Computed properties of ScTi3N4 (R-3m)

The starting structure is that of TiN (Fm-3m), with 1/4 of the Ti replaced by Sc in one ordered arrangement.

Structure relaxed by PBEsol in the program Quantum ESPRESSO. Relaxed separately: the machine-learned potential PET-OMat-S and PBE (our DFT code).

Computing times, on virtual CPUs of a shared Intel Xeon (Granite Rapids) server
Method | k-points | One run
PBEsol (Quantum ESPRESSO) | 15×15×15 | not given
PBE (our DFT code) | 15×15×15 | 2.2 min on 1 CPU
r2SCAN+D3(BJ)-ATM (our DFT code) | 15×15×15 | 90 s on 2 CPUs
PET-OMat-S | n/a | under 1 s on 1 CPU
One run is the wall time to compute the 8-atom cell from scratch, at fixed geometry with those k-points, plus any analysis of its bands, orbitals and charges, which differs between methods.

The density of states is a broadened average over interpolated bands, and can be 20% or more from the value at the Fermi level itself.

The crystal is trigonal, R-3m (No. 166, hexagonal axes), with a = 3.012 Å, c = 29.560 Å. Its sites are N 6c (0, 0, 0.3783), 6c (0, 0, 0.1260); Sc 3a (0, 0, 0); Ti 6c (0, 0, 0.2478), 3b (0, 0, 1/2).

Property | PBEsol | PET-OMat-S | PBE
Formation energy (eV/atom) | −2.003 | −1.832 | −1.763
Bulk modulus (GPa) | n/a | 252 | 256
Density of states within 0.4 eV of E_F (states/eV per atom) | 0.35 | n/a | 0.37
Shear modulus (GPa) | n/a | 164 | 181

At 0 K, PBEsol in our DFT code finds no imaginary vibration at the zone centre.